Relaxed structures: Ca3Rh8In

In Ca3Rh8In, one Rh atom in 32 (site 2 of 4) was replaced by Pd or Pt. All runs used one cell of 48 atoms, in which the atoms and the lattice relaxed.

Ca3Rh8In (R3m), relaxed in r2SCAN:
{"group": "R3m", "cell": {"a": 5.267, "c": 25.811}, "sites": [["Ca", "3a", 0, 0, 0.4985], ["Ca", "3a", 0, 0, 0.8744], ["Ca", "3a", 0, 0, 0], ["In", "3a", 0, 0, 0.374], ["Rh", "3a", 0, 0, 0.1871], ["Rh", "3a", 0, 0, 0.6871], ["Rh", "9b", 0.0017, 0.5008, 0.9384], ["Rh", "9b", 0.1673, 0.3347, 0.7688]]}

Ca3Rh8In (R3m), relaxed in PBEsol:
{"group": "R3m", "cell": {"a": 5.234, "c": 25.646}, "sites": [["Ca", "3a", 0, 0, 0.4987], ["Ca", "3a", 0, 0, 0.8744], ["Ca", "3a", 0, 0, 0.9999], ["In", "3a", 0, 0, 0.374], ["Rh", "3a", 0, 0, 0.1871], ["Rh", "3a", 0, 0, 0.687], ["Rh", "9b", 0.0016, 0.5008, 0.9383], ["Rh", "9b", 0.1673, 0.3346, 0.7689]]}

Ca3Rh8In (R3m), relaxed in HSE06:
{"group": "R3m", "cell": {"a": 5.256, "c": 25.76}, "sites": [["Ca", "3a", 0, 0, 0.0001], ["Ca", "3a", 0, 0, 0.1255], ["Ca", "3a", 0, 0, 0.5015], ["In", "3a", 0, 0, 0.6262], ["Rh", "3a", 0, 0, 0.3129], ["Rh", "3a", 0, 0, 0.8128], ["Rh", "9b", 0.001, 0.5005, 0.5647], ["Rh", "9b", 0.1675, 0.335, 0.3948]]}

Ca3Rh8In (R3m), relaxed in HSEsol:
{"group": "R3m", "cell": {"a": 5.206, "c": 25.519}, "sites": [["Ca", "3a", 0, 0, 0.4987], ["Ca", "3a", 0, 0, 0.8744], ["Ca", "3a", 0, 0, 0.9998], ["In", "3a", 0, 0, 0.3739], ["Rh", "3a", 0, 0, 0.1872], ["Rh", "3a", 0, 0, 0.687], ["Rh", "9b", 0.0016, 0.5008, 0.9385], ["Rh", "9b", 0.1671, 0.3343, 0.7686]]}

Pd substituting for Rh (site 2 of 4) in Ca3Rh8In (R3m), 1 in 32, relaxed in r2SCAN:
{"group": "R3m", "cell": {"a": 10.527, "c": 25.901}, "sites": [["Ca", "3a", 0, 0, 0.0009], ["Ca", "3a", 0, 0, 0.1259], ["Ca", "3a", 0, 0, 0.5012], ["Ca", "9b", 0.0001, 0.5001, 0.9997], ["Ca", "9b", 0.0001, 0.5001, 0.1252], ["Ca", "9b", 0.1668, 0.3335, 0.8353], ["In", "3a", 0, 0, 0.625], ["In", "9b", 0.1667, 0.3334, 0.9595], ["Pd", "3a", 0, 0, 0.8128], ["Rh", "3a", 0, 0, 0.3128], ["Rh", "9b", 0.0827, 0.1654, 0.7264], ["Rh", "9b", 0.0836, 0.1672, 0.2312], ["Rh", "9b", 0.1654, 0.0827, 0.8997], ["Rh", "9b", 0.1668, 0.3335, 0.1462], ["Rh", "9b", 0.1669, 0.3338, 0.6463], ["Rh", "9b", 0.1674, 0.0837, 0.3949], ["Rh", "18c", 0.0006, 0.2502, 0.0619], ["Rh", "18c", 0.0839, 0.4167, 0.2311]]}

Pd substituting for Rh (site 2 of 4) in Ca3Rh8In (R3m), 1 in 32, relaxed in PBEsol:
{"group": "R3m", "cell": {"a": 10.462, "c": 25.73}, "sites": [["Ca", "3a", 0, 0, 0.0009], ["Ca", "3a", 0, 0, 0.1259], ["Ca", "3a", 0, 0, 0.501], ["Ca", "9b", 0, 0.5, 0.1253], ["Ca", "9b", 0.0001, 0.5, 0.9999], ["Ca", "9b", 0.1667, 0.3334, 0.835], ["In", "3a", 0, 0, 0.6249], ["In", "9b", 0.1668, 0.3336, 0.9595], ["Pd", "3a", 0, 0, 0.8129], ["Rh", "3a", 0, 0, 0.3129], ["Rh", "9b", 0.0828, 0.1656, 0.7267], ["Rh", "9b", 0.0836, 0.1672, 0.2311], ["Rh", "9b", 0.1655, 0.0828, 0.8994], ["Rh", "9b", 0.1668, 0.3335, 0.1463], ["Rh", "9b", 0.1669, 0.3338, 0.6463], ["Rh", "9b", 0.1674, 0.0837, 0.395], ["Rh", "18c", 0.0006, 0.2502, 0.062], ["Rh", "18c", 0.0838, 0.4167, 0.231]]}

Pd substituting for Rh (site 2 of 4) in Ca3Rh8In (R3m), 1 in 32, relaxed in HSE06:
{"group": "R3m", "cell": {"a": 10.508, "c": 25.858}, "sites": [["Ca", "3a", 0, 0, 0.001], ["Ca", "3a", 0, 0, 0.1259], ["Ca", "3a", 0, 0, 0.5013], ["Ca", "9b", 0.0003, 0.5002, 0.9997], ["Ca", "9b", 0.0004, 0.5002, 0.1251], ["Ca", "9b", 0.1669, 0.3339, 0.8353], ["In", "3a", 0, 0, 0.6255], ["In", "9b", 0.0005, 0.5002, 0.6262], ["Pd", "3a", 0, 0, 0.8127], ["Rh", "3a", 0, 0, 0.3127], ["Rh", "9b", 0, 0.5, 0.3129], ["Rh", "9b", 0.0826, 0.1652, 0.7258], ["Rh", "9b", 0.0836, 0.1672, 0.2313], ["Rh", "9b", 0.1653, 0.0827, 0.9002], ["Rh", "9b", 0.1669, 0.3337, 0.1461], ["Rh", "9b", 0.1674, 0.0837, 0.3947], ["Rh", "18c", 0.0007, 0.2499, 0.0618], ["Rh", "18c", 0.0839, 0.4167, 0.2313]]}

Pd substituting for Rh (site 2 of 4) in Ca3Rh8In (R3m), 1 in 32, relaxed in HSEsol:
{"group": "R3m", "cell": {"a": 10.407, "c": 25.611}, "sites": [["Ca", "3a", 0, 0, 0.001], ["Ca", "3a", 0, 0, 0.1259], ["Ca", "3a", 0, 0, 0.5012], ["Ca", "9b", 0.0003, 0.5001, 0.9999], ["Ca", "9b", 0.0003, 0.5002, 0.1252], ["Ca", "9b", 0.1669, 0.3338, 0.8351], ["In", "3a", 0, 0, 0.6254], ["In", "9b", 0.0002, 0.5001, 0.6262], ["Pd", "3a", 0, 0, 0.8127], ["Rh", "3a", 0, 0, 0.3128], ["Rh", "9b", 0.0826, 0.1653, 0.7261], ["Rh", "9b", 0.0835, 0.1671, 0.2313], ["Rh", "9b", 0.1654, 0.0827, 0.9], ["Rh", "9b", 0.1667, 0.3335, 0.6463], ["Rh", "9b", 0.1668, 0.3337, 0.1461], ["Rh", "9b", 0.1674, 0.0837, 0.3948], ["Rh", "18c", 0.0007, 0.25, 0.0619], ["Rh", "18c", 0.0838, 0.4167, 0.2313]]}

Pt substituting for Rh (site 2 of 4) in Ca3Rh8In (R3m), 1 in 32, relaxed in r2SCAN:
{"group": "R3m", "cell": {"a": 10.53, "c": 25.879}, "sites": [["Ca", "3a", 0, 0, 0.0005], ["Ca", "3a", 0, 0, 0.1258], ["Ca", "3a", 0, 0, 0.5013], ["Ca", "9b", 0.0001, 0.5001, 0.5018], ["Ca", "9b", 0.1667, 0.3333, 0.3332], ["Ca", "9b", 0.1667, 0.3334, 0.4587], ["In", "3a", 0, 0, 0.6253], ["In", "9b", 0.1668, 0.3337, 0.9595], ["Pt", "3a", 0, 0, 0.8127], ["Rh", "3a", 0, 0, 0.3129], ["Rh", "9b", 0.083, 0.1661, 0.7271], ["Rh", "9b", 0.0836, 0.1673, 0.2312], ["Rh", "9b", 0.166, 0.083, 0.8988], ["Rh", "9b", 0.1667, 0.3335, 0.1463], ["Rh", "9b", 0.1671, 0.3343, 0.6463], ["Rh", "9b", 0.1674, 0.0837, 0.3949], ["Rh", "18c", 0.0007, 0.2503, 0.0618], ["Rh", "18c", 0.0839, 0.4166, 0.2312]]}

Pt substituting for Rh (site 2 of 4) in Ca3Rh8In (R3m), 1 in 32, relaxed in PBEsol:
{"group": "R3m", "cell": {"a": 10.466, "c": 25.708}, "sites": [["Ca", "3a", 0, 0, 0.0006], ["Ca", "3a", 0, 0, 0.1257], ["Ca", "3a", 0, 0, 0.5011], ["Ca", "9b", 0, 0.5, 0.1254], ["Ca", "9b", 0.0001, 0.5, 0.5016], ["Ca", "9b", 0.1667, 0.3333, 0.3333], ["In", "3a", 0, 0, 0.6253], ["In", "9b", 0.1669, 0.3337, 0.9594], ["Pt", "3a", 0, 0, 0.8128], ["Rh", "3a", 0, 0, 0.313], ["Rh", "9b", 0.0831, 0.1661, 0.7274], ["Rh", "9b", 0.0836, 0.1672, 0.2311], ["Rh", "9b", 0.1661, 0.083, 0.8986], ["Rh", "9b", 0.1667, 0.3334, 0.1463], ["Rh", "9b", 0.1671, 0.3341, 0.6463], ["Rh", "9b", 0.1674, 0.0837, 0.3951], ["Rh", "18c", 0.0007, 0.2503, 0.0619], ["Rh", "18c", 0.0838, 0.4166, 0.2311]]}

Pt substituting for Rh (site 2 of 4) in Ca3Rh8In (R3m), 1 in 32, relaxed in HSE06:
{"group": "R3m", "cell": {"a": 10.511, "c": 25.829}, "sites": [["Ca", "3a", 0, 0, 0.0005], ["Ca", "3a", 0, 0, 0.1257], ["Ca", "3a", 0, 0, 0.5014], ["Ca", "9b", 0.0001, 0.5, 0.9999], ["Ca", "9b", 0.0003, 0.5001, 0.1253], ["Ca", "9b", 0.1668, 0.3335, 0.8352], ["In", "3a", 0, 0, 0.6257], ["In", "9b", 0.1668, 0.3335, 0.9596], ["Pt", "3a", 0, 0, 0.8125], ["Rh", "3a", 0, 0, 0.3129], ["Rh", "9b", 0.083, 0.166, 0.7267], ["Rh", "9b", 0.0836, 0.1672, 0.2314], ["Rh", "9b", 0.166, 0.083, 0.8991], ["Rh", "9b", 0.1668, 0.3336, 0.1462], ["Rh", "9b", 0.1673, 0.3345, 0.6462], ["Rh", "9b", 0.1675, 0.0838, 0.3948], ["Rh", "18c", 0.0008, 0.2503, 0.0617], ["Rh", "18c", 0.0839, 0.4167, 0.2314]]}

Pt substituting for Rh (site 2 of 4) in Ca3Rh8In (R3m), 1 in 32, relaxed in HSEsol:
{"group": "R3m", "cell": {"a": 10.41, "c": 25.586}, "sites": [["Ca", "3a", 0, 0, 0.0006], ["Ca", "3a", 0, 0, 0.1257], ["Ca", "3a", 0, 0, 0.5013], ["Ca", "9b", 0.0001, 0.5, 0], ["Ca", "9b", 0.0003, 0.5002, 0.1253], ["Ca", "9b", 0.1668, 0.3336, 0.835], ["In", "3a", 0, 0, 0.6256], ["In", "9b", 0.1668, 0.3336, 0.9595], ["Pt", "3a", 0, 0, 0.8125], ["Rh", "3a", 0, 0, 0.3129], ["Rh", "9b", 0.0831, 0.1661, 0.7268], ["Rh", "9b", 0.0836, 0.1671, 0.2314], ["Rh", "9b", 0.1661, 0.0831, 0.8989], ["Rh", "9b", 0.1668, 0.3335, 0.1462], ["Rh", "9b", 0.1673, 0.3346, 0.6463], ["Rh", "9b", 0.1674, 0.0837, 0.3948], ["Rh", "18c", 0.0008, 0.2503, 0.0618], ["Rh", "18c", 0.0838, 0.4167, 0.2314]]}
